Computed properties of NbNi2Al5 (I4/mmm)

The starting structure is a calculated one from the Alexandria database (agm002134255).

Our DFT code relaxed the cell in r2SCAN, with our DFT code's soft PAW datasets, plane waves to 500 eV, Gaussian smearing of 0.1 eV. That geometry also served for the hybrid HSE06 (our DFT code). A copy was also relaxed with PBEsol (our DFT code) and the machine-learned potential MACE-MPA-0.

Computing times, on virtual CPUs of a shared AMD EPYC server
Method | k-points | One run
r2SCAN (our DFT code) | 9×9×9 | 43 s on 1 CPU
r2SCAN (VASP) | 9×9×9 | not given
PBEsol (our DFT code) | 9×9×9 | 29 s on 1 CPU
r2SCAN+rVV10 (our DFT code) | 9×9×9 | 1.8 min on 1 CPU
HSE06 (our DFT code) | 9×9×9 | 44 s on 8 CPUs
HISS (our DFT code) | 9×9×9 | 52 s on 8 CPUs
MACE-MPA-0 | n/a | under 1 s on 1 CPU
PBEsol+DMFT (w2dynamics) | 10×10×10 | not given
One run is the wall time to compute the 8-atom cell from scratch, at fixed geometry with those k-points, plus any analysis of its bands, orbitals and charges, which differs between methods. DMFT's k-points and times are for primitive cells, which can have fewer atoms, and one run covers its bands and all the iterations of its loop.

The properties listed below are for a state with no moment on Ni. HSE06 tends to make a metal's bands too wide and its moments too large, so a GGA is often nearer to measurement. The density of states is a broadened average over interpolated bands, and can be 20% or more from the value at the Fermi level itself.

The crystal is tetragonal (I4/mmm). Its primitive cell in fractional coordinates:
a, b, c = 3.946, 3.946, 7.617 Å; α, β, γ = 105.01°, 74.99°, 90°
Al 0.5 0.5 0
Al 0.6468 0.8532 0.7064
Al 0.3532 0.1468 0.2936
Al 0.1468 0.3532 0.7064
Al 0.8532 0.6468 0.2936
Ni 0.2423 0.7577 0.5155
Ni 0.7577 0.2423 0.4845
Nb 0 0 0

Formation energy (eV/atom): r2SCAN gives −0.562, PBEsol gives −0.529, MACE-MPA-0 gives −0.524
Volume per atom (Å³): r2SCAN gives 13.80, PBEsol gives 13.74, MACE-MPA-0 gives 13.84
Bulk modulus (GPa): PBEsol gives 146, MACE-MPA-0 gives 150
Density of states at E_F (states/eV per atom): r2SCAN gives 0.26, HSE06 gives 0.19, PBEsol gives 0.30
Shear modulus (GPa): PBEsol gives 92, MACE-MPA-0 gives 93
Debye temperature from elasticity (K): PBEsol gives 579, MACE-MPA-0 gives 583
Highest phonon at Γ (cm⁻¹): PBEsol gives 373, MACE-MPA-0 gives 371

It has no band gap in r2SCAN. It has none in HSE06 or HISS either. Dynamical mean-field theory (PBEsol+DMFT in w2dynamics; U = 3 eV and J = 0.48 eV on Nb d; U = 8.5 eV and J = 0.93 eV on Ni d) describes the paramagnet at 600 K. Such results depend on U and J. The paramagnet is a Fermi liquid. It has a mass enhancement of 1.1 and no large unscreened d moment.

At 0 K, PBEsol finds no imaginary vibration at the zone centre.